Relaxed structures: BaSrTi2O6

Biaxial strain was applied to BaSrTi2O6 in the (001) plane. Positive strain is tensile. The atoms and the rest of the lattice relaxed, so that the only stress is the imposed one.

BaSrTi2O6 (P4/mmm), unstable to distortion according to a learned potential, relaxed in r2SCAN (VASP):
{"group": "P4/mmm", "cell": {"a": 3.956, "c": 7.909}, "sites": [["Ba", "1c", 0.5, 0.5, 0], ["O", "1a", 0, 0, 0], ["O", "1b", 0, 0, 0.5], ["O", "4i", 0, 0.5, 0.2579], ["Sr", "1d", 0.5, 0.5, 0.5], ["Ti", "2g", 0, 0, 0.2547]]}

BaSrTi2O6 (P4/mmm), -0.8% biaxial strain in the (001) plane, relaxed in r2SCAN (VASP):
{"group": "P4/mmm", "cell": {"a": 3.925, "c": 7.953}, "sites": [["Ba", "1c", 0.5, 0.5, 0], ["O", "1a", 0, 0, 0], ["O", "1b", 0, 0, 0.5], ["O", "4i", 0, 0.5, 0.2579], ["Sr", "1d", 0.5, 0.5, 0.5], ["Ti", "2g", 0, 0, 0.2549]]}

BaSrTi2O6 (P4/mmm), -0.8% biaxial strain in the (001) plane, relaxed in PBEsol (VASP):
{"group": "P4/mmm", "cell": {"a": 3.903, "c": 7.907}, "sites": [["Ba", "1c", 0.5, 0.5, 0], ["O", "1a", 0, 0, 0], ["O", "1b", 0, 0, 0.5], ["O", "4i", 0, 0.5, 0.2573], ["Sr", "1d", 0.5, 0.5, 0.5], ["Ti", "2g", 0, 0, 0.2544]]}

BaSrTi2O6 (P4/mmm), +0.8% biaxial strain in the (001) plane, relaxed in r2SCAN (VASP):
{"group": "P4/mmm", "cell": {"a": 3.988, "c": 7.868}, "sites": [["Ba", "1c", 0.5, 0.5, 0], ["O", "1a", 0, 0, 0], ["O", "1b", 0, 0, 0.5], ["O", "4i", 0, 0.5, 0.2579], ["Sr", "1d", 0.5, 0.5, 0.5], ["Ti", "2g", 0, 0, 0.2546]]}

BaSrTi2O6 (P4/mmm), +0.8% biaxial strain in the (001) plane, relaxed in PBEsol (VASP):
{"group": "P4/mmm", "cell": {"a": 3.966, "c": 7.826}, "sites": [["Ba", "1c", 0.5, 0.5, 0], ["O", "1a", 0, 0, 0], ["O", "1b", 0, 0, 0.5], ["O", "4i", 0, 0.5, 0.2573], ["Sr", "1d", 0.5, 0.5, 0.5], ["Ti", "2g", 0, 0, 0.2542]]}

BaSrTi2O6 (P4/mmm), +1.6% biaxial strain in the (001) plane, relaxed in r2SCAN (VASP):
{"group": "P4/mmm", "cell": {"a": 4.019, "c": 7.83}, "sites": [["Ba", "1c", 0.5, 0.5, 0], ["O", "1a", 0, 0, 0], ["O", "1b", 0, 0, 0.5], ["O", "4i", 0, 0.5, 0.2578], ["Sr", "1d", 0.5, 0.5, 0.5], ["Ti", "2g", 0, 0, 0.2544]]}

BaSrTi2O6 (P4/mmm), +1.6% biaxial strain in the (001) plane, relaxed in PBEsol (VASP):
{"group": "P4/mmm", "cell": {"a": 3.998, "c": 7.789}, "sites": [["Ba", "1c", 0.5, 0.5, 0], ["O", "1a", 0, 0, 0], ["O", "1b", 0, 0, 0.5], ["O", "4i", 0, 0.5, 0.2572], ["Sr", "1d", 0.5, 0.5, 0.5], ["Ti", "2g", 0, 0, 0.254]]}

BaSrTi2O6 (P4/mmm), +1.6% biaxial strain in the (001) plane, other dimensions held, relaxed in r2SCAN (VASP):
{"group": "P4/mmm", "cell": {"a": 4.019, "c": 7.91}, "sites": [["Ba", "1c", 0.5, 0.5, 0], ["O", "1a", 0, 0, 0], ["O", "1b", 0, 0, 0.5], ["O", "4i", 0, 0.5, 0.2579], ["Sr", "1d", 0.5, 0.5, 0.5], ["Ti", "2g", 0, 0, 0.2547]]}

BaSrTi2O6 (P4/mmm), +1.6% biaxial strain in the (001) plane, other dimensions held, relaxed in PBEsol (VASP):
{"group": "P4/mmm", "cell": {"a": 3.998, "c": 7.866}, "sites": [["Ba", "1c", 0.5, 0.5, 0], ["O", "1a", 0, 0, 0], ["O", "1b", 0, 0, 0.5], ["O", "4i", 0, 0.5, 0.2572], ["Sr", "1d", 0.5, 0.5, 0.5], ["Ti", "2g", 0, 0, 0.2543]]}
